Relaxed structures: SrMg4In8

One point defect at a time was put into SrMg4In8: In-on-Mg antisite; In vacancy (14-fold site); Mg interstitial. The perfect cell has 26 atoms. Its lattice was held, and the atoms relaxed.

SrMg4In8 (C2/m), relaxed in r2SCAN:
{"group": "C2/m", "cell": {"a": 11.995, "b": 10.234, "c": 6.257, "beta": 121.44}, "sites": [["In", "4g", 0, 0.3449, 0], ["In", "4h", 0, 0.2221, 0.5], ["In", "4i", 0.155, 0.5, 0.6553], ["In", "4i", 0.2211, 0, 0.7213], ["Mg", "4e", 0.25, 0.25, 0], ["Mg", "4f", 0.25, 0.25, 0.5], ["Sr", "2a", 0, 0, 0]]}

SrMg4In8 (C2/m), relaxed in PBEsol:
{"group": "C2/m", "cell": {"a": 11.921, "b": 10.188, "c": 6.189, "beta": 121.28}, "sites": [["In", "4g", 0, 0.3465, 0], ["In", "4h", 0, 0.2191, 0.5], ["In", "4i", 0.1533, 0.5, 0.6541], ["In", "4i", 0.2182, 0, 0.718], ["Mg", "4e", 0.25, 0.25, 0], ["Mg", "4f", 0.25, 0.25, 0.5], ["Sr", "2a", 0, 0, 0]]}

SrMg4In8 (C2/m), relaxed in r2SCAN+rVV10:
{"group": "C2/m", "cell": {"a": 11.93, "b": 10.184, "c": 6.214, "beta": 121.39}, "sites": [["In", "4g", 0, 0.3451, 0], ["In", "4h", 0, 0.2213, 0.5], ["In", "4i", 0.1547, 0.5, 0.655], ["In", "4i", 0.2207, 0, 0.7209], ["Mg", "4e", 0.25, 0.25, 0], ["Mg", "4f", 0.25, 0.25, 0.5], ["Sr", "2a", 0, 0, 0]]}

A neutral In-on-Mg antisite in SrMg4In8 (C2/m), 26-atom cell, relaxed in r2SCAN:
26
Lattice="-5.1168 5.1168 3.1285 5.1168 5.1168 3.1285 -5.1168 5.1168 -9.3855" pbc="T T T"
In -2.882 5.08 -6.228
In -5.146 7.313 -6.213
In -3.566 10.278 -6.211
Mg -2.558 2.558 -4.693
Mg -2.565 7.663 -4.711
Sr -5.117 5.117 -3.128
In -1.587 5.125 -3.124
In -0.014 7.96 -3.134
In -5.111 8.644 -3.138
In -2.234 10.209 -3.14
In -5.077 11.773 -3.098
Mg -2.545 2.551 -1.57
Mg -2.558 7.675 -1.564
Mg -2.572 12.799 -1.559
Sr 0 0 0
In -0.04 3.577 -0.03
In -2.883 5.141 0.011
In -0.006 6.706 0.01
In -5.103 7.39 0.005
In -3.53 10.226 -0.004
Mg -2.558 2.558 1.564
In 2.558 2.558 1.564
Mg -2.552 7.688 1.582
In -1.551 5.073 3.083
In 0.029 8.037 3.085
In -2.234 10.27 3.1

A neutral In-on-Mg antisite in SrMg4In8 (C2/m), 26-atom cell, relaxed in PBEsol:
26
Lattice="-5.0939 5.0939 3.0947 5.0939 5.0939 3.0947 -5.0939 5.0939 -9.2841" pbc="T T T"
In -2.894 5.057 -6.164
In -3.559 10.23 -6.16
In -5.124 7.263 -6.147
Mg -2.553 7.631 -4.661
Mg -2.547 2.547 -4.642
Sr -5.094 5.094 -3.095
In -1.563 5.102 -3.094
In -0.015 7.948 -3.101
In -5.092 8.617 -3.104
In -2.209 10.164 -3.107
In -5.059 11.707 -3.08
Mg -2.531 2.547 -1.552
Mg -2.547 7.641 -1.547
Mg -2.563 12.735 -1.542
Sr 0 0 0
In -0.035 3.574 -0.015
In -2.885 5.118 0.012
In -0.002 6.664 0.009
In -5.079 7.333 0.006
In -3.531 10.18 0
Mg -2.547 2.547 1.547
In 2.547 2.547 1.547
Mg -2.541 7.651 1.567
In -1.535 5.051 3.065
In 0.03 8.019 3.053
In -2.2 10.224 3.069

A neutral In-on-Mg antisite in SrMg4In8 (C2/m), 26-atom cell, relaxed in r2SCAN+rVV10:
26
Lattice="-5.0922 5.0922 3.1068 5.0922 5.0922 3.1068 -5.0922 5.0922 -9.3204" pbc="T T T"
In -2.875 5.055 -6.186
In -5.122 7.271 -6.173
In -3.55 10.228 -6.173
Mg -2.546 2.546 -4.66
Mg -2.553 7.626 -4.679
Sr -5.092 5.092 -3.107
In -1.577 5.1 -3.105
In -0.015 7.927 -3.113
In -5.088 8.605 -3.118
In -2.221 10.159 -3.12
In -5.055 11.716 -3.08
Mg -2.533 2.542 -1.558
Mg -2.546 7.638 -1.553
Mg -2.559 12.735 -1.549
Sr 0 0 0
In -0.038 3.561 -0.027
In -2.871 5.118 0.013
In -0.005 6.672 0.012
In -5.078 7.35 0.007
In -3.515 10.176 -0.002
Mg -2.546 2.546 1.553
In 2.546 2.546 1.553
Mg -2.539 7.651 1.572
In -1.542 5.048 3.066
In 0.03 8.006 3.066
In -2.217 10.222 3.08

A neutral In vacancy (14-fold site) in SrMg4In8 (C2/m), 26-atom cell, relaxed in r2SCAN:
25
Lattice="-5.1168 5.1168 3.1285 5.1168 5.1168 3.1285 -5.1168 5.1168 -9.3855" pbc="T T T"
Mg -7.657 7.682 -7.808
In -2.982 5.157 -6.312
In -5.145 7.609 -6.227
Mg -2.574 2.598 -4.693
Mg -7.689 7.724 -4.709
Mg -2.544 7.66 -4.696
In -5.124 8.717 -3.172
In -5.114 11.786 -3.193
In -1.615 5.117 -3.128
In -0.008 7.9 -3.103
In -2.177 10.224 -3.125
Mg -2.544 2.573 -1.561
Mg -2.574 7.636 -1.564
In -0.007 6.633 0.043
In -5.125 7.45 -0.025
In -3.505 10.234 0
Sr -0.004 10.234 0
In 0.003 3.565 0.064
In -2.982 5.077 0.055
Mg -2.572 7.626 1.58
Sr -5.051 5.117 3.128
In 1.672 5.117 3.128
In -0.029 7.742 3.099
In -2.177 10.243 3.125
Mg -2.541 7.668 4.679

A neutral In vacancy (14-fold site) in SrMg4In8 (C2/m), 26-atom cell, relaxed in PBEsol:
25
Lattice="-5.0939 5.0939 3.0947 5.0939 5.0939 3.0947 -5.0939 5.0939 -9.2841" pbc="T T T"
In -2.991 5.132 -6.211
In -5.12 7.533 -6.164
Mg -7.645 7.719 -4.66
Mg -7.625 12.697 -4.658
Mg -2.555 2.57 -4.643
Mg -2.536 7.639 -4.64
Sr -5.093 5.094 -3.095
In -1.583 5.094 -3.095
In -0.003 7.892 -3.076
In -5.095 8.689 -3.115
In -2.136 10.198 -3.096
In -5.086 11.727 -3.138
Mg -2.536 2.549 -1.549
Mg -2.555 7.617 -1.547
In 0.008 3.555 0.043
In -2.991 5.056 0.022
In -0.001 6.593 0.021
In -5.097 7.39 -0.019
In -3.5 10.188 0
Mg -2.531 2.585 1.564
Mg -2.551 7.562 1.566
Sr -5.062 5.094 3.095
In 1.601 5.094 3.095
In -0.026 7.749 3.07
In -2.136 10.178 3.096

A neutral In vacancy (14-fold site) in SrMg4In8 (C2/m), 26-atom cell, relaxed in r2SCAN+rVV10:
25
Lattice="-5.0922 5.0922 3.1068 5.0922 5.0922 3.1068 -5.0922 5.0922 -9.3204" pbc="T T T"
Mg -7.621 7.656 -7.752
In -2.976 5.132 -6.259
In -5.121 7.566 -6.185
Mg -2.56 2.58 -4.661
Mg -2.532 7.628 -4.662
Mg -7.649 7.698 -4.677
In -5.088 11.727 -3.165
In -1.604 5.092 -3.107
In -0.007 7.865 -3.083
In -5.098 8.677 -3.145
In -2.158 10.181 -3.103
Mg -2.532 2.557 -1.552
Mg -2.56 7.604 -1.553
In -2.976 5.052 0.045
In -0.005 6.599 0.039
In -5.1 7.412 -0.024
In -3.488 10.184 0
Sr -0.003 10.184 0
In 0.004 3.55 0.059
Mg -2.557 7.579 1.57
Sr -5.033 5.092 3.107
In 1.652 5.092 3.107
In -0.029 7.71 3.078
In -2.158 10.188 3.103
Mg -2.529 7.621 4.645

A neutral Mg interstitial in SrMg4In8 (C2/m), 26-atom cell, relaxed in r2SCAN:
27
Lattice="-5.1168 5.1168 3.1285 5.1168 5.1168 3.1285 -5.1168 5.1168 -9.3855" pbc="T T T"
Mg -7.517 7.769 -7.714
Mg -2.717 7.769 -7.714
In -3.009 5.075 -6.077
In -5.117 7.363 -6.044
In -6.9 10.229 -5.676
In -3.333 10.229 -5.676
Mg -2.504 7.552 -4.584
Sr -5.117 5.151 -3.059
In 0 7.92 -3.144
In -5.117 8.632 -3.126
In -5.117 11.707 -3.141
Sr -5.117 15.113 -3.069
In -1.544 4.962 -3.02
In -2.108 10.192 -2.948
Mg -7.591 7.624 -1.544
Mg -2.642 7.624 -1.544
Mg -2.612 12.669 -1.456
In 0 3.083 -0.505
In 0 6.917 -0.352
In -2.767 4.931 -0.141
In -5.117 6.982 -0.039
In -3.573 10.078 0.108
Mg 0 4.909 1.572
Mg -2.378 7.343 1.575
Mg 2.378 7.343 1.575
In -2.35 10.048 2.987
In 0 7.919 3.314

A neutral Mg interstitial in SrMg4In8 (C2/m), 26-atom cell, relaxed in PBEsol:
27
Lattice="-5.0939 5.0939 3.0947 5.0939 5.0939 3.0947 -5.0939 5.0939 -9.2841" pbc="T T T"
Mg -7.499 7.756 -7.617
Mg -2.689 7.756 -7.617
In -3.059 5.05 -5.999
In -5.094 7.346 -5.984
In -6.843 10.205 -5.575
In -3.345 10.205 -5.575
Mg -2.507 7.525 -4.532
In 0 7.868 -3.125
In -5.094 11.664 -3.085
In -1.524 4.929 -3.039
Sr -5.094 5.125 -3.037
In -5.094 8.613 -3.044
Sr -5.094 15.066 -3.001
In -2.035 10.144 -2.905
Mg -7.552 7.576 -1.53
Mg -2.636 7.576 -1.53
Mg -2.586 12.619 -1.437
In 0 3.084 -0.544
In 0 6.884 -0.351
In -2.73 4.898 -0.171
In -5.094 6.848 -0.036
In -3.57 10.023 0.056
Mg 0 4.874 1.555
Mg -2.362 7.285 1.564
Mg 2.362 7.285 1.564
In -2.364 9.992 2.923
In 0 7.969 3.274

A neutral Mg interstitial in SrMg4In8 (C2/m), 26-atom cell, relaxed in r2SCAN+rVV10:
27
Lattice="-5.0922 5.0922 3.1068 5.0922 5.0922 3.1068 -5.0922 5.0922 -9.3204" pbc="T T T"
Mg -7.482 7.736 -7.657
Mg -2.703 7.736 -7.657
In -3.007 5.052 -6.03
In -5.092 7.327 -6.001
In -6.866 10.184 -5.629
In -3.318 10.184 -5.629
Mg -2.495 7.518 -4.551
In 0 7.889 -3.126
In -5.092 8.593 -3.093
In -5.092 11.654 -3.111
In -1.535 4.936 -3.01
Sr -5.092 5.119 -3.04
Sr -5.092 15.049 -3.047
In -2.086 10.144 -2.924
Mg -7.555 7.583 -1.535
Mg -2.629 7.583 -1.535
Mg -2.597 12.61 -1.444
In 0 3.076 -0.509
In 0 6.874 -0.355
In -2.759 4.905 -0.145
In -5.092 6.936 -0.042
In -3.557 10.028 0.096
Mg 0 4.884 1.565
Mg -2.366 7.304 1.563
Mg 2.366 7.304 1.563
In -2.333 9.997 2.961
In 0 7.889 3.291
